Relaxed structures: Pt3SSe3Te2

One point defect at a time was put into Pt3SSe3Te2: Te-on-Se antisite (site 1 of 3); Se-on-Te antisite (site 1 of 2); Pt vacancy (next to 5 Se and 1 Te). The perfect cell has 27 atoms. Its lattice was held, and the atoms relaxed.

Pt3SSe3Te2 (Cm), relaxed in r2SCAN+D3(BJ):
{"group": "Cm", "cell": {"a": 12.204, "b": 3.813, "c": 8.479, "beta": 96.61}, "sites": [["Pt", "2a", 0.1686, 0.5, 0.3264], ["Pt", "2a", 0.3261, 0, 0.6769], ["Pt", "2a", 0.4971, 0.5, 0.0039], ["S", "2a", 0.0385, 0, 0.2892], ["Se", "2a", 0.1892, 0.5, 0.6319], ["Se", "2a", 0.3552, 0, 0.9862], ["Se", "2a", 0.4617, 0.5, 0.7089], ["Te", "2a", 0.1464, 0.5, 0.0125], ["Te", "2a", 0.3172, 0, 0.3641]]}

Pt3SSe3Te2 (Cm), relaxed in rVV10:
{"group": "Cm", "cell": {"a": 12.336, "b": 3.902, "c": 8.626, "beta": 95.69}, "sites": [["Pt", "2a", 0.1666, 0.5, 0.3279], ["Pt", "2a", 0.3279, 0, 0.6757], ["Pt", "2a", 0.4972, 0.5, 0.004], ["S", "2a", 0.0353, 0, 0.2908], ["Se", "2a", 0.189, 0.5, 0.6345], ["Se", "2a", 0.3549, 0, 0.9847], ["Se", "2a", 0.4653, 0.5, 0.7074], ["Te", "2a", 0.1473, 0.5, 0.0132], ["Te", "2a", 0.3166, 0, 0.3619]]}

A neutral Te-on-Se antisite (site 1 of 3) in Pt3SSe3Te2 (Cm), 27-atom cell, relaxed in r2SCAN+D3(BJ):
27
Lattice="6.0937 5.7199 0.3196 -6.0937 5.7199 -0.3196 -1.416 0 8.3599" pbc="T T T"
Se 1.748 1.887 0.207
Te 1.844 5.72 0.164
Se 1.748 9.553 0.207
Se -6.042 5.72 2.145
Se 0.066 3.817 2.448
Se 0.066 7.623 2.448
Pt -4.429 3.815 2.494
Pt -4.429 7.624 2.494
Pt 1.684 5.72 2.829
Se -2.832 5.72 2.962
Se 3.276 3.806 3.292
Se 3.276 7.634 3.292
Te -4.777 3.816 5.113
Te -4.777 7.624 5.113
Te 1.308 5.72 5.447
Pt -3.017 5.72 5.52
S -1.488 3.801 5.901
Pt 3.067 3.812 5.853
S -1.488 7.638 5.901
Pt 3.067 7.628 5.853
S 4.598 5.72 6.246
Pt -7.484 5.72 8.018
Te -3.201 1.907 8.176
Te -3.17 5.72 8.157
Te -3.201 9.533 8.176
Pt -1.373 3.793 8.312
Pt -1.373 7.647 8.312

A neutral Te-on-Se antisite (site 1 of 3) in Pt3SSe3Te2 (Cm), 27-atom cell, relaxed in rVV10:
27
Lattice="6.1571 5.8529 0.3707 -6.1571 5.8529 -0.3707 -1.369 0 8.5168" pbc="T T T"
Se 1.769 1.937 0.238
Te 1.844 5.853 0.204
Se 1.769 9.769 0.238
Se -6.132 5.853 2.153
Pt -4.48 3.905 2.521
Se 0.029 3.9 2.516
Pt -4.48 7.801 2.521
Se 0.029 7.806 2.516
Pt 1.688 5.853 2.909
Se -2.831 5.853 2.976
Se 3.337 3.895 3.355
Se 3.337 7.811 3.355
Te -4.78 3.904 5.2
Te -4.78 7.802 5.2
Pt -2.979 5.853 5.597
Te 1.378 5.853 5.576
S -1.415 3.893 6.002
Pt 3.176 3.9 5.976
S -1.415 7.813 6.002
Pt 3.176 7.805 5.976
S 4.743 5.853 6.39
Pt -7.493 5.853 8.12
Te -3.172 1.95 8.303
Te -3.165 5.853 8.291
Te -3.172 9.756 8.303
Pt -1.335 3.882 8.473
Pt -1.335 7.824 8.473

A neutral Se-on-Te antisite (site 1 of 2) in Pt3SSe3Te2 (Cm), 27-atom cell, relaxed in r2SCAN+D3(BJ):
27
Lattice="6.0937 5.7199 0.3196 -6.0937 5.7199 -0.3196 -1.416 0 8.3599" pbc="T T T"
Se 1.737 1.915 0.211
Se 1.737 9.524 0.211
Se 1.7 5.72 0.253
Se -6.051 5.72 2.14
Pt -4.436 3.812 2.496
Se 0.063 3.826 2.485
Pt -4.436 7.628 2.496
Se 0.063 7.614 2.485
Pt 1.694 5.72 2.825
Se -2.843 5.72 2.975
Se 3.296 3.79 3.252
Se 3.296 7.649 3.252
Te -4.776 3.778 5.114
Te -4.776 7.662 5.114
Se 1.519 5.72 5.337
Pt -3.05 5.72 5.542
Pt 3.1 3.838 5.815
Pt 3.1 7.601 5.815
S -1.527 3.803 5.933
S -1.527 7.637 5.933
S 4.665 5.72 6.231
Pt -7.464 5.72 8.005
Te -3.194 1.887 8.14
Te -3.194 9.552 8.14
Te -3.217 5.72 8.181
Pt -1.406 3.813 8.349
Pt -1.406 7.627 8.349

A neutral Se-on-Te antisite (site 1 of 2) in Pt3SSe3Te2 (Cm), 27-atom cell, relaxed in rVV10:
27
Lattice="6.1571 5.8529 0.3707 -6.1571 5.8529 -0.3707 -1.369 0 8.5168" pbc="T T T"
Se 1.757 1.958 0.242
Se 1.757 9.748 0.242
Se 1.73 5.853 0.276
Se -6.141 5.853 2.15
Pt -4.486 3.9 2.523
Se 0.035 3.913 2.541
Pt -4.486 7.805 2.523
Se 0.035 7.793 2.541
Pt 1.705 5.853 2.905
Se -2.843 5.853 2.988
Se 3.353 3.883 3.324
Se 3.353 7.823 3.324
Te -4.781 3.87 5.201
Te -4.781 7.835 5.201
Se 1.568 5.853 5.483
Pt -3.005 5.853 5.614
Pt 3.194 3.927 5.948
Pt 3.194 7.778 5.948
S -1.453 3.885 6.026
S -1.453 7.821 6.026
S 4.791 5.853 6.384
Pt -7.484 5.853 8.112
Te -3.178 1.933 8.276
Te -3.189 5.853 8.308
Te -3.178 9.773 8.276
Pt -1.355 3.9 8.5
Pt -1.355 7.806 8.5

A neutral Pt vacancy (next to 5 Se and 1 Te) in Pt3SSe3Te2 (Cm), 27-atom cell, relaxed in r2SCAN+D3(BJ) (doubtful: the cell, or its vacuum, may be too small for this result):
26
Lattice="6.0937 5.7199 0.3196 -6.0937 5.7199 -0.3196 -1.416 0 8.3599" pbc="T T T"
Te -1.718 1.994 -0.077
Pt -0.037 7.678 -0.001
Se 1.784 1.851 0.159
Se 1.664 9.523 0.3
Se -6.069 5.822 2.168
Se 0.4 3.858 2.42
Pt -4.28 7.526 2.433
Se -0.328 7.857 2.536
Se -2.48 9.233 2.827
Pt 1.471 9.538 2.91
Se -2.82 5.525 2.974
Se 2.905 7.495 3.397
Te -4.71 7.633 5.035
Te -4.821 3.852 5.223
Pt -2.998 5.707 5.54
Te 1.287 5.771 5.46
Pt 3.126 3.841 5.773
S -1.494 3.792 5.898
S -1.477 7.657 5.952
Pt 3.017 7.659 5.951
S 4.593 5.76 6.253
Se 0.401 5.728 8.122
Te -3.256 9.607 8.096
Te -3.142 5.694 8.186
Pt -1.263 3.826 8.288
Pt -1.405 0.016 8.356

A neutral Pt vacancy (next to 5 Se and 1 Te) in Pt3SSe3Te2 (Cm), 27-atom cell, relaxed in rVV10 (doubtful: the cell, or its vacuum, may be too small for this result):
26
Lattice="6.1571 5.8529 0.3707 -6.1571 5.8529 -0.3707 -1.369 0 8.5168" pbc="T T T"
Se 1.794 1.913 0.205
Se 1.713 9.751 0.303
Se -6.154 5.937 2.171
Se 0.323 3.944 2.488
Pt -4.366 7.718 2.478
Se -0.278 8.018 2.581
Se -2.509 9.453 2.897
Se -2.82 5.698 2.993
Pt 1.534 9.768 2.966
Se 3.034 7.704 3.44
Te -4.74 7.808 5.148
Te -4.824 3.931 5.284
Pt -2.975 5.841 5.623
Te 1.349 5.895 5.581
Pt 3.212 3.921 5.914
S -1.441 3.878 6.006
S -1.423 7.829 6.045
Pt 3.125 7.834 6.059
S 4.729 5.889 6.4
Te -3.213 9.814 8.246
Te -3.142 5.836 8.325
Se 0.436 5.867 8.316
Te -3.139 2.019 8.404
Pt -1.352 0.016 8.507
Pt -1.251 3.912 8.456
Pt -1.386 7.843 8.505
